Relaxed structures: K3NaCr2O8

The amount of Br in K3NaCr2O8 was varied, by putting it in place of one O atom (2-fold site) in cells of 42 and 14 atoms. In each cell the atoms and the lattice relaxed.

Br substituting for O (2-fold site) in K3NaCr2O8 (P-3m1), 4.17% Br, spin-polarized, relaxed in PBEsol (VASP):
{"group": "R3", "cell": {"a": 10.116, "c": 23.198}, "sites": [["Br", "3a", 0, 0, 0.1602], ["Cr", "3a", 0, 0, 0.2583], ["Cr", "3a", 0, 0, 0.5764], ["Cr", "3a", 0, 0, 0.9044], ["Cr", "9b", 0.0013, 0.3334, 0.7577], ["K", "3a", 0, 0, 0.0362], ["K", "3a", 0, 0, 0.3948], ["K", "3a", 0, 0, 0.7213], ["K", "9b", 0.0007, 0.3371, 0.9423], ["K", "9b", 0.0208, 0.6856, 0.4978], ["Na", "9b", 0.0004, 0.6631, 0.3352], ["O", "3a", 0, 0, 0.506], ["O", "3a", 0, 0, 0.8341], ["O", "9b", 0.0014, 0.4879, 0.7343], ["O", "9b", 0.0041, 0.8488, 0.6012], ["O", "9b", 0.0091, 0.3367, 0.4947], ["O", "9b", 0.1519, 0.3349, 0.3977], ["O", "9b", 0.1551, 0.1503, 0.9303], ["O", "9b", 0.1555, 0.3352, 0.7327], ["O", "9b", 0.1587, 0.1541, 0.2789]]}

Br substituting for O (2-fold site) in K3NaCr2O8 (P-3m1), 12.5% Br, spin-polarized, relaxed in PBEsol (VASP):
14
Lattice="5.8873 -0.0378 0.1944 -2.9764 5.0797 -0.1944 0.2812 -0.1624 8.4463" pbc="T T T"
Na 5.808 0.008 0.196
O -0.476 2.091 0.987
O 0.861 4.408 0.987
K 2.71 1.796 1.541
Cr -0.324 3.548 1.769
O -1.751 4.372 1.886
Br 0.537 3.051 3.881
K -2.37 4.729 4.594
O 3.093 1.575 4.816
Cr 3.332 1.437 6.424
O 4.74 0.624 6.726
O 2.059 0.613 7.101
O 3.409 2.951 7.101
K 0.388 3.137 7.054
